Relaxed structures: Ba2Au4In3Sb

One point defect at a time was put into Ba2Au4In3Sb: Ba vacancy; Au vacancy (site 1 of 3). The perfect cell has 30 atoms. Its lattice was held, and the atoms relaxed.

Ba2Au4In3Sb (P-4m2), relaxed in r2SCAN:
{"group": "P-4m2", "cell": {"a": 4.983, "c": 10.768}, "sites": [["Au", "1a", 0, 0, 0], ["Au", "1b", 0.5, 0.5, 0], ["Au", "2g", 0, 0.5, 0.3684], ["Ba", "2g", 0, 0.5, 0.7548], ["In", "1c", 0.5, 0.5, 0.5], ["In", "2g", 0, 0.5, 0.1145], ["Sb", "1d", 0, 0, 0.5]]}

Ba2Au4In3Sb (started in P-4m2), relaxed in PBEsol (doubtful: it relaxed to a cell whose proportions differ from the given one's by over 8%):
{"group": "C222", "cell": {"a": 6.89, "b": 6.895, "c": 10.879}, "sites": [["Au", "2a", 0, 0, 0], ["Au", "2b", 0, 0.5, 0], ["Au", "4k", 0.25, 0.25, 0.3679], ["Ba", "4k", 0.25, 0.25, 0.7559], ["In", "2c", 0, 0.5, 0.5], ["In", "4k", 0.25, 0.25, 0.1184], ["Sb", "2d", 0, 0, 0.5]]}

A neutral Ba vacancy in Ba2Au4In3Sb (P-4m2), 30-atom cell, relaxed in r2SCAN:
29
Lattice="-4.9834 -4.9834 0 -9.9671 4.9837 0 0 0 -10.7683" pbc="T T T"
Au -4.983 0 -10.761
In -2.389 -0.099 -9.6
In -7.578 0.099 -9.6
In -12.459 0 -9.338
Ba -5.025 -2.451 -8.12
Ba -4.941 2.452 -8.12
Au -7.445 -0.08 -6.863
Au -2.522 0.08 -6.863
Au -12.459 0 -6.647
In -7.634 2.429 -5.497
In -12.3 2.555 -5.497
In -7.475 -2.492 -5.351
Sb -9.944 0.013 -5.415
Sb -4.983 0 -5.371
Sb -0.023 -0.013 -5.415
Au -4.92 -2.512 -4.025
Au -5.047 2.513 -4.025
Au -9.967 2.492 -3.775
Ba -12.459 0 -2.689
Ba -2.433 -0.053 -2.627
Ba -7.534 0.053 -2.627
In -5.028 -2.428 -1.29
In -4.939 2.428 -1.29
In -9.967 2.492 -0.975
Au -7.475 -2.492 -0.023
Au -10.096 -0.108 -0.018
Au -14.821 0.109 -0.018
Au -12.554 2.363 -0.006
Au -7.38 2.621 -0.006

A neutral Ba vacancy in Ba2Au4In3Sb (P-4m2), 30-atom cell, relaxed in PBEsol (doubtful: it relaxed to a cell whose proportions differ from the given one's by over 8%):
29
Lattice="-4.8755 -4.8755 0 -9.7457 4.8702 0 0 0 -10.879" pbc="T T T"
Au -7.311 -2.44 -10.874
Au -4.874 -0.002 -10.858
In -2.279 -0.152 -9.715
In -7.469 0.149 -9.715
In -12.184 -0.004 -9.265
Ba -4.936 -2.383 -8.24
Ba -4.811 2.379 -8.24
Au -7.276 -0.075 -6.989
Au -2.471 0.071 -6.989
Au -12.184 -0.004 -6.615
In -2.356 -2.341 -5.512
Sb -9.687 0.01 -5.459
Sb -0.061 -0.013 -5.459
In -7.392 2.338 -5.512
In -7.311 -2.44 -5.433
Sb -4.874 -0.002 -5.44
Au -4.848 -2.452 -4.03
Au -4.899 2.448 -4.03
Au -9.747 2.433 -3.877
Ba -12.184 -0.004 -2.763
Ba -7.353 0.034 -2.625
Ba -2.395 -0.038 -2.625
In -4.911 -2.394 -1.31
In -4.837 2.39 -1.31
In -9.747 2.433 -1.113
Au -9.974 -0.074 -0.025
Au -14.394 0.065 -0.025
Au -12.246 2.214 -0.017
Au -7.247 2.653 -0.017

A neutral Au vacancy (site 1 of 3) in Ba2Au4In3Sb (P-4m2), 30-atom cell, relaxed in r2SCAN:
{"group": "C222", "cell": {"a": 7.048, "b": 21.144, "c": 10.768}, "sites": [["Au", "2b", 0, 0.5, 0], ["Au", "4g", 0, 0.1647, 0], ["Au", "4g", 0, 0.335, 0], ["Au", "4k", 0.25, 0.25, 0.3654], ["Au", "8l", 0.2481, 0.0828, 0.6399], ["Ba", "4k", 0.25, 0.25, 0.7554], ["Ba", "8l", 0.2465, 0.416, 0.2454], ["In", "2c", 0, 0.5, 0.5], ["In", "4h", 0, 0.166, 0.5], ["In", "4k", 0.25, 0.25, 0.1099], ["In", "8l", 0.2383, 0.0789, 0.896], ["Sb", "2d", 0, 0, 0.5], ["Sb", "4h", 0, 0.3342, 0.5]]}

A neutral Au vacancy (site 1 of 3) in Ba2Au4In3Sb (P-4m2), 30-atom cell, relaxed in PBEsol (doubtful: it relaxed to a cell whose proportions differ from the given one's by over 8%):
{"group": "C222", "cell": {"a": 6.895, "b": 20.67, "c": 10.879}, "sites": [["Au", "2b", 0, 0.5, 0], ["Au", "4g", 0, 0.1679, 0], ["Au", "4g", 0, 0.3338, 0], ["Au", "4k", 0.25, 0.25, 0.3695], ["Au", "8l", 0.2477, 0.0824, 0.6415], ["Ba", "4k", 0.25, 0.25, 0.7556], ["Ba", "8l", 0.2442, 0.4161, 0.2435], ["In", "2c", 0, 0.5, 0.5], ["In", "4h", 0, 0.1648, 0.5], ["In", "4k", 0.25, 0.25, 0.119], ["In", "8l", 0.2339, 0.0789, 0.8949], ["Sb", "2d", 0, 0, 0.5], ["Sb", "4h", 0, 0.335, 0.5]]}
